Relaxed structures: LiFeW2O8

One point defect at a time was put into LiFeW2O8: O vacancy (site 3 of 4); W vacancy. The perfect cell has 48 atoms. Its lattice was held, and the atoms relaxed.

A neutral O vacancy (site 3 of 4) in LiFeW2O8 (C2/c), 48-atom cell, spin-polarized, not the ground state, relaxed in r2SCAN:
47
Lattice="-4.5952 -5.7282 -4.896 -4.5952 5.7282 -4.896 4.6892 5.7282 -4.8878" pbc="T T T"
O -3.206 6.311 -11.954
O -3.391 3.502 -11.717
Fe -4.52 1.887 -11.033
W -2.249 4.684 -11.026
O -5.672 3.504 -10.315
O -1.018 9.254 -10.287
O -1.027 3.638 -10.225
O -5.785 0.667 -10.116
O -1.174 6.41 -10.137
O -1.68 0.301 -9.95
O -3.208 5.189 -9.505
O -3.419 2.085 -9.324
Li -4.409 3.805 -8.651
W -6.924 1.054 -8.583
Fe 0.074 3.855 -8.553
W -2.27 6.797 -8.578
Li 0.083 9.639 -8.558
W -2.23 1.155 -8.367
O -5.711 2.119 -7.786
O -1.008 2.265 -7.785
O -1.02 7.808 -7.785
O -5.872 -0.634 -7.687
O -1.195 5.069 -7.677
O -1.332 -0.537 -7.648
O 1.397 6.299 -7.061
O -3.375 0.692 -6.997
O -3.219 6.314 -7.042
O -3.474 -2.069 -6.911
O -3.398 3.504 -6.839
O 1.19 3.679 -6.817
W 2.588 4.667 -6.338
Li -4.406 -3.746 -6.157
W -2.218 -1.073 -6.091
Li 0.146 1.884 -6.067
Fe -4.667 1.952 -6.109
W -2.279 4.697 -6.128
O -1.32 0.586 -5.256
O -1.064 3.678 -5.271
O -3.291 5.203 -4.638
O -3.294 -0.649 -4.545
O -3.477 2.174 -4.475
O -3.474 -3.491 -4.384
O 1.197 2.269 -4.35
W -2.329 1.051 -3.749
Fe -0.158 3.645 -3.537
O -1.139 -0.705 -2.882
O -1.109 2.049 -2.901

A neutral O vacancy (site 3 of 4) in LiFeW2O8 (C2/c), 48-atom cell, spin-polarized, not the ground state, relaxed in PBEsol:
47
Lattice="-4.5875 -5.7183 -4.8888 -4.5875 5.7183 -4.8888 4.6845 5.7183 -4.8835" pbc="T T T"
O -3.188 6.291 -11.934
O -3.384 3.489 -11.689
Fe -4.513 1.894 -11.019
W -2.238 4.685 -11.012
O -5.669 3.494 -10.311
O -1.014 9.236 -10.278
O -1.008 3.642 -10.2
O -5.768 0.673 -10.117
O -1.172 6.406 -10.14
O -1.682 0.298 -9.933
O -3.2 5.185 -9.485
O -3.43 2.076 -9.312
W -6.901 1.041 -8.576
Li -4.406 3.788 -8.641
W -2.254 6.778 -8.574
Fe 0.077 3.834 -8.549
Li 0.086 9.612 -8.548
W -2.231 1.151 -8.351
O -5.683 2.106 -7.776
O -1.001 2.269 -7.778
O -0.999 7.785 -7.769
O -5.852 -0.656 -7.693
O -1.182 5.061 -7.685
O -1.325 -0.532 -7.64
O -3.369 0.692 -6.968
O -3.206 6.3 -7.027
O 1.385 6.292 -7.037
O -3.487 -2.053 -6.919
O -3.382 3.493 -6.825
O 1.18 3.666 -6.823
W 2.576 4.664 -6.334
Li -4.389 -3.733 -6.144
W -2.227 -1.059 -6.086
Li 0.152 1.887 -6.066
Fe -4.655 1.964 -6.103
W -2.263 4.701 -6.127
O -1.032 3.69 -5.255
O -1.319 0.584 -5.247
O -3.278 5.191 -4.63
O -3.299 -0.648 -4.526
O -3.487 2.163 -4.469
O -3.466 -3.485 -4.373
O 1.19 2.278 -4.331
W -2.338 1.035 -3.739
Fe -0.171 3.603 -3.534
O -1.137 -0.69 -2.883
O -1.116 2.061 -2.89

A neutral W vacancy in LiFeW2O8 (C2/c), 48-atom cell, spin-polarized, not the ground state, relaxed in r2SCAN:
47
Lattice="-4.5952 -5.7282 -4.896 -4.5952 5.7282 -4.896 4.6892 5.7282 -4.8878" pbc="T T T"
O -3.259 6.241 -11.872
O -3.46 3.498 -11.678
W -2.389 4.886 -11.242
Fe -4.593 1.895 -11.002
O -5.57 0.706 -10.381
O -5.78 3.487 -10.288
O -0.987 9.206 -10.308
O -1.088 6.534 -10.245
O -1.002 3.773 -10.149
O -1.259 0.552 -10.02
O -3.109 5.178 -9.485
O -3.485 2.047 -9.408
Fe 0.009 3.71 -8.776
W -2.238 1.06 -8.555
Li -4.515 3.898 -8.559
W -2.182 6.678 -8.592
Li 0.067 9.635 -8.553
O -1.108 2.298 -7.912
O -1.15 5.018 -7.782
O -5.738 -0.911 -7.724
O -0.981 7.765 -7.721
O -1.384 -0.501 -7.552
O -5.436 2.163 -7.567
O -3.526 -2.044 -6.998
O 1.161 3.628 -6.951
O -3.143 6.257 -7.02
O -3.381 0.785 -6.919
O 1.349 6.366 -6.933
O -3.353 3.435 -6.769
Li 0.17 1.932 -6.234
Fe -4.6 2.034 -6.185
Li -4.541 -4.028 -6.078
W 2.362 4.623 -6.118
W -2.267 4.723 -6.052
W -2.312 -1.054 -6.031
O -0.933 3.696 -5.209
O -1.392 0.474 -5.131
O -3.231 5.071 -4.658
O -3.469 -0.695 -4.501
O -3.499 2.076 -4.466
O 1.35 5.002 -4.518
O -3.711 -3.217 -4.446
O 1.22 2.191 -4.267
W -2.321 1.046 -3.602
Fe 0.031 3.768 -3.632
O -1.112 2.141 -2.929
O -1.336 -0.592 -2.71

A neutral W vacancy in LiFeW2O8 (C2/c), 48-atom cell, spin-polarized, not the ground state, relaxed in PBEsol:
47
Lattice="-4.5875 -5.7183 -4.8888 -4.5875 5.7183 -4.8888 4.6845 5.7183 -4.8835" pbc="T T T"
O -3.24 6.231 -11.841
O -3.459 3.479 -11.643
W -2.364 4.861 -11.223
Fe -4.591 1.897 -10.992
O -5.776 3.478 -10.273
O -0.985 9.191 -10.305
O -1.083 6.538 -10.228
O -0.999 3.809 -10.132
O -1.257 0.538 -10.027
O -3.113 5.169 -9.455
O -3.502 2.016 -9.422
Fe 0.012 3.716 -8.74
W -2.167 6.646 -8.601
W -2.246 1.038 -8.548
Li -4.516 3.882 -8.544
Li 0.057 9.62 -8.527
O -1.114 2.302 -7.937
O -1.14 5.007 -7.778
O -5.733 -0.939 -7.719
O -0.958 7.729 -7.686
O -1.378 -0.501 -7.555
O -5.403 2.184 -7.567
O -3.527 -2.029 -6.993
O 1.138 3.636 -6.969
O -3.129 6.249 -6.998
O -3.366 0.788 -6.907
O 1.351 6.347 -6.924
O -3.331 3.437 -6.749
Li 0.171 1.925 -6.235
Fe -4.566 2.064 -6.173
Li -4.534 -4.033 -6.08
W 2.356 4.628 -6.118
W -2.316 -1.042 -6.021
W -2.25 4.75 -6.019
O -0.978 6.391 -5.5
O -0.917 3.688 -5.191
O -1.382 0.48 -5.137
O -3.235 5.039 -4.62
O -3.459 -0.68 -4.481
O -3.502 2.077 -4.466
O 1.346 4.997 -4.511
O -3.709 -3.202 -4.449
O 1.228 2.204 -4.241
W -2.321 1.035 -3.602
Fe 0.036 3.736 -3.634
O -1.106 2.13 -2.921
O -1.329 -0.593 -2.719
